Magnetic moments of Y5Fe2Co3Ga (Cmcm)

The starting structure is that of Y5Co5Ga (Cmcm), with the Co on one of its sites replaced by Fe.

VASP relaxed the atoms and the lattice in PBE, with PBE PAW potentials (Fe_pv, Co, Ga_d, Y_sv), a 520 eV cutoff, Gaussian smearing of 0.1 eV and 7×7×1 k-points along the computed cell's own vectors. The spins are collinear and spin–orbit coupling is left out, so no moment has an orbital part. An atom's moment is the part within a sphere round it, so the atoms' moments needn't add up to the cell's. In a test, such moments on V to Ni lay typically 0.2 to 0.4 μB from measured ordered moments. In a test, a search of spin orders like the one below ended with antiparallel spins for three in four known antiferromagnets, and with parallel ones for seven in eight ferromagnets.

Computing times, on virtual CPUs of a shared server
Method | k-points | Work | Runs | Total CPU time
PBE (VASP) | 7×7×1 | 1 cell of 22 atoms, relaxed | 4 | 12 h
A total includes any relaxation, mostly from another method's geometry, and further runs for band edges, spin states, other properties or references, whose cells and meshes can differ.

The PBE formation energy is against the pure elements, each relaxed by the same method, and has no fitted corrections. In a test on known compounds, such values lay typically 0.05 eV per atom from measured enthalpies, and over 0.18 in one case of ten. It doesn't show whether the crystal is stable against other compounds.

The crystal is orthorhombic (Cmcm). Its 22-atom cell in fractional coordinates:
a, b, c = 5.479, 5.479, 20.414 Å; α, β, γ = 90°, 90°, 135.04°
Fe 0.5717 0.4283 0.9436
Fe 0.4283 0.5717 0.4436
Fe 0.4283 0.5717 0.0564
Fe 0.5717 0.4283 0.5564
Co 0.3129 0.6871 0.1532
Co 0.4199 0.5801 0.25
Co 0.5801 0.4199 0.75
Co 0.6871 0.3129 0.8468
Co 0.6871 0.3129 0.6532
Co 0.3129 0.6871 0.3468
Ga 0 0 0
Ga 0 0 0.5
Y 0.2784 0.7216 0.75
Y 0.2819 0.7181 0.5661
Y 0.0089 0.9911 0.3438
Y 0.7216 0.2784 0.25
Y 0.7181 0.2819 0.0661
Y 0.9911 0.0089 0.8438
Y 0.0089 0.9911 0.1562
Y 0.7181 0.2819 0.4339
Y 0.9911 0.0089 0.6562
Y 0.2819 0.7181 0.9339

Spin moments in μB, in the same order of atoms:
PBE: 1.62 1.62 1.62 1.62 0.46 0.30 0.30 0.46 0.46 0.46 −0.07 −0.07 −0.05 −0.17 −0.13 −0.05 −0.17 −0.13 −0.13 −0.17 −0.13 −0.17

Property | Method and value
Net spin moment of the 22-atom cell | PBE gives 6.89 μB
Formation energy | PBE gives −0.228 eV/atom
Volume | PBE gives 19.68 Å³ per atom

In PBE the state given has parallel spins, and no gap or one of under 0.1 eV. Its spins started with sizes of 3 μB on Fe and 2.5 μB on Co. The crystal was first relaxed from a start with parallel spins, and two other patterns of signs were then tried at that geometry. The first state is the one given. The nearest other had antiparallel spins that cancel, and lay 3 meV per atom of Co or Fe above it. So small a difference leaves the true order open. The relaxation kept the symmetry of the atoms and their starting spins. Any distortions of under 0.02 Å were then averaged out.